Relaxed structures: MgZn5O6

In MgZn5O6, one O atom in 12 (next to 4 Zn) was replaced by N, S or Cl. All runs used one cell of 24 atoms, in which the atoms and the lattice relaxed.

MgZn5O6 (P2), relaxed in r2SCAN (VASP):
{"group": "P2", "cell": {"a": 4.561, "b": 4.557, "c": 7.213, "beta": 108.43}, "sites": [["Mg", "1a", 0, 0.0001, 0], ["O", "1b", 0, 0.2494, 0.5], ["O", "1d", 0.5, 0.7495, 0.5], ["O", "2e", 0.1655, 0.752, 0.8346], ["O", "2e", 0.3308, 0.2485, 0.1653], ["Zn", "1c", 0.5, 0.5007, 0], ["Zn", "2e", 0.1659, 0.4998, 0.3331], ["Zn", "2e", 0.3342, 0.9999, 0.6671]]}

S substituting for O (next to 4 Zn) in MgZn5O6 (P2), 1 in 12, relaxed in r2SCAN (VASP):
24
Lattice="4.6415 -0.0029 4.639 -4.6415 0.0029 4.639 2.3251 -6.8956 0" pbc="T T T"
Mg 2.29 -6.812 0.021
O 1.113 -5.737 1.153
O 1.095 -1.065 1.152
Zn 0.003 -2.301 2.308
Zn 2.321 -0.001 2.325
Zn 2.22 -4.75 2.453
O -1.173 -5.795 3.435
O -1.144 -1.098 3.435
O 3.482 -5.814 3.542
O 1.156 -3.446 3.477
O 3.484 -1.085 3.542
Zn 0.127 -4.768 4.53
Zn -2.443 -2.125 4.53
Zn 4.634 -4.582 4.626
Zn 2.332 -2.316 4.626
Mg 0.035 -0.083 4.66
O 1.23 -5.831 5.791
S -1.158 -3.446 5.794
O 3.483 -3.449 5.794
O 1.213 -1.158 5.792
Zn 2.322 -4.595 6.947
Zn 2.321 -0.001 6.919
Zn 0.105 -2.146 7.092
O 1.169 -3.449 8.116

S substituting for O (next to 4 Zn) in MgZn5O6 (P2), 1 in 12, relaxed in PBEsol (Quantum ESPRESSO) (doubtful: it relaxed to a cell whose proportions differ from the given one's by over 8%):
24
Lattice="4.631 -0.0033 4.6259 -4.631 0.0033 4.6259 2.3204 -6.8869 0" pbc="T T T"
Mg 2.289 -6.802 0.022
O 1.107 -5.722 1.151
O 1.099 -1.07 1.157
Zn 0.006 -2.303 2.303
Zn 2.315 -0.002 2.323
Zn 2.219 -4.743 2.444
O -1.166 -5.782 3.417
O -1.145 -1.102 3.417
O 3.478 -5.802 3.53
O 1.157 -3.442 3.469
O 3.473 -1.088 3.53
Zn 0.125 -4.761 4.516
Zn -2.436 -2.122 4.516
Zn 4.62 -4.573 4.613
Zn 2.331 -2.317 4.613
Mg 0.031 -0.085 4.648
O 1.222 -5.817 5.782
S -1.155 -3.442 5.774
O 3.476 -3.445 5.78
O 1.214 -1.165 5.777
Zn 2.314 -4.584 6.929
Zn 2.315 -0.002 6.894
Zn 0.102 -2.144 7.07
O 1.164 -3.445 8.095

Cl substituting for O (next to 4 Zn) in MgZn5O6 (P2), 1 in 12, relaxed in r2SCAN (VASP):
24
Lattice="4.6488 -0.0084 4.6539 -4.6488 0.0084 4.6539 2.337 -6.9711 0" pbc="T T T"
O 1.133 -5.798 1.148
O 1.108 -1.092 1.156
Zn -0.001 -2.324 2.313
Zn 2.324 -0.004 2.331
Zn 2.154 -4.883 2.531
O -1.191 -5.852 3.468
O 3.508 -5.855 3.535
O 1.158 -3.483 3.489
O -1.121 -1.11 3.468
O 3.478 -1.125 3.535
Zn 0.197 -4.906 4.465
Zn -2.509 -2.056 4.465
Mg 6.931 -6.922 4.675
Zn 4.641 -4.625 4.65
Zn 2.344 -2.355 4.65
Mg 0.055 -0.058 4.675
O 1.229 -5.879 5.81
Cl -1.156 -3.481 5.812
O 3.493 -3.49 5.819
O 1.204 -1.173 5.802
Zn 2.324 -0.004 6.949
Zn 2.338 -4.647 6.967
Zn 0.183 -2.088 7.184
O 1.179 -3.488 8.143

Cl substituting for O (next to 4 Zn) in MgZn5O6 (P2), 1 in 12, relaxed in PBEsol (Quantum ESPRESSO) (doubtful: it relaxed to a cell whose proportions differ from the given one's by over 8%):
24
Lattice="4.6386 -0.0098 4.6422 -4.6386 0.0098 4.6422 2.334 -6.9554 0" pbc="T T T"
O 1.13 -5.777 1.148
O 1.111 -1.096 1.16
Zn 0 -2.32 2.306
Zn 2.319 -0.005 2.329
Zn 2.151 -4.863 2.524
O -1.18 -5.832 3.451
O 3.505 -5.835 3.522
O 1.156 -3.47 3.482
O -1.125 -1.114 3.451
O 3.467 -1.13 3.522
Zn 0.199 -4.892 4.455
Zn -2.504 -2.054 4.455
Zn 4.63 -4.614 4.643
Zn 2.343 -2.351 4.643
Mg 6.922 -6.907 4.663
Mg 0.051 -0.058 4.663
O 1.223 -5.859 5.802
Cl -1.152 -3.473 5.793
O 3.486 -3.483 5.805
O 1.204 -1.178 5.79
Zn 2.334 -4.635 6.948
Zn 2.319 -0.005 6.927
Zn 0.183 -2.092 7.167
O 1.178 -3.486 8.124
